Relaxed structures: LaPd3In2

One point defect at a time was put into LaPd3In2: In vacancy; La interstitial. The perfect cell has 36 atoms. Its lattice was held, and the atoms relaxed.

LaPd3In2 (P63/mmc), relaxed in r2SCAN+SOC:
{"group": "P6_3/mmc", "cell": {"a": 4.639, "c": 13.247}, "sites": [["In", "4f", "1/3", "2/3", 0.077], ["La", "2b", 0, 0, 0.25], ["Pd", "2a", 0, 0, 0], ["Pd", "4f", "1/3", "2/3", 0.6307]]}

A neutral In vacancy in LaPd3In2 (P63/mmc), 36-atom cell, relaxed in r2SCAN:
{"group": "P31m", "cell": {"a": 8.038, "c": 13.245}, "sites": [["In", "1a", 0, 0, 0.0854], ["In", "2b", "1/3", "2/3", 0.0768], ["In", "2b", "1/3", "2/3", 0.4251], ["In", "3c", 0, 0.3351, 0.5724], ["In", "3c", 0, 0.3373, 0.9246], ["La", "3c", 0, 0.6692, 0.2563], ["La", "3c", 0, 0.6795, 0.7477], ["Pd", "1a", 0, 0, 0.594], ["Pd", "1a", 0, 0, 0.8822], ["Pd", "2b", "1/3", "2/3", 0.6342], ["Pd", "2b", "1/3", "2/3", 0.8653], ["Pd", "3c", 0, 0.3354, 0.1342], ["Pd", "3c", 0, 0.3356, 0.3666], ["Pd", "3c", 0, 0.6677, 0.0036], ["Pd", "3c", 0, 0.6715, 0.4996]]}

A neutral In vacancy in LaPd3In2 (P63/mmc), 36-atom cell, relaxed in PBEsol:
{"group": "P31m", "cell": {"a": 7.991, "c": 12.991}, "sites": [["In", "1a", 0, 0, 0.0866], ["In", "2b", "1/3", "2/3", 0.0788], ["In", "2b", "1/3", "2/3", 0.4229], ["In", "3c", 0, 0.3362, 0.5751], ["In", "3c", 0, 0.3376, 0.9227], ["La", "3c", 0, 0.67, 0.2565], ["La", "3c", 0, 0.6799, 0.7476], ["Pd", "1a", 0, 0, 0.5934], ["Pd", "1a", 0, 0, 0.8802], ["Pd", "2b", "1/3", "2/3", 0.6349], ["Pd", "2b", "1/3", "2/3", 0.8644], ["Pd", "3c", 0, 0.3327, 0.3668], ["Pd", "3c", 0, 0.3355, 0.1353], ["Pd", "3c", 0, 0.6681, 0.0031], ["Pd", "3c", 0, 0.6727, 0.4984]]}

A neutral In vacancy in LaPd3In2 (P63/mmc), 36-atom cell, relaxed in r2SCAN+SOC:
{"group": "P31m", "cell": {"a": 8.035, "c": 13.247}, "sites": [["In", "1a", 0, 0, 0.0858], ["In", "2b", "1/3", "2/3", 0.0767], ["In", "2b", "1/3", "2/3", 0.4251], ["In", "3c", 0, 0.3351, 0.5724], ["In", "3c", 0, 0.3374, 0.9245], ["La", "3c", 0, 0.6689, 0.2562], ["La", "3c", 0, 0.6796, 0.7477], ["Pd", "1a", 0, 0, 0.5937], ["Pd", "1a", 0, 0, 0.8827], ["Pd", "2b", "1/3", "2/3", 0.6342], ["Pd", "2b", "1/3", "2/3", 0.8653], ["Pd", "3c", 0, 0.3354, 0.3667], ["Pd", "3c", 0, 0.3354, 0.1341], ["Pd", "3c", 0, 0.6678, 0.0036], ["Pd", "3c", 0, 0.6713, 0.4996]]}

A neutral La interstitial in LaPd3In2 (P63/mmc), 36-atom cell, relaxed in r2SCAN:
{"group": "P-62m", "cell": {"a": 8.038, "c": 13.245}, "sites": [["In", "2e", 0, 0, 0.2845], ["In", "4h", "1/3", "2/3", 0.3233], ["In", "6i", 0, 0.6673, 0.168], ["La", "1b", 0, 0, 0.5], ["La", "3f", 0, 0.3443, 0], ["La", "3g", 0, 0.3794, 0.5], ["Pd", "2e", 0, 0, 0.0968], ["Pd", "4h", "1/3", "2/3", 0.1186], ["Pd", "6i", 0, 0.3402, 0.2502], ["Pd", "6i", 0, 0.6813, 0.3763]]}

A neutral La interstitial in LaPd3In2 (P63/mmc), 36-atom cell, relaxed in PBEsol:
{"group": "P-62m", "cell": {"a": 7.991, "c": 12.991}, "sites": [["In", "2e", 0, 0, 0.2855], ["In", "4h", "1/3", "2/3", 0.3255], ["In", "6i", 0, 0.6678, 0.1662], ["La", "1b", 0, 0, 0.5], ["La", "3f", 0, 0.3444, 0], ["La", "3g", 0, 0.3752, 0.5], ["Pd", "2e", 0, 0, 0.0967], ["Pd", "4h", "1/3", "2/3", 0.1176], ["Pd", "6i", 0, 0.3405, 0.2502], ["Pd", "6i", 0, 0.6805, 0.3779]]}

A neutral La interstitial in LaPd3In2 (P63/mmc), 36-atom cell, relaxed in r2SCAN+SOC:
{"group": "P-62m", "cell": {"a": 8.035, "c": 13.247}, "sites": [["In", "2e", 0, 0, 0.2845], ["In", "4h", "1/3", "2/3", 0.3234], ["In", "6i", 0, 0.6674, 0.168], ["La", "1b", 0, 0, 0.5], ["La", "3f", 0, 0.3443, 0], ["La", "3g", 0, 0.3796, 0.5], ["Pd", "2e", 0, 0, 0.0968], ["Pd", "4h", "1/3", "2/3", 0.1187], ["Pd", "6i", 0, 0.3403, 0.2502], ["Pd", "6i", 0, 0.6813, 0.3761]]}
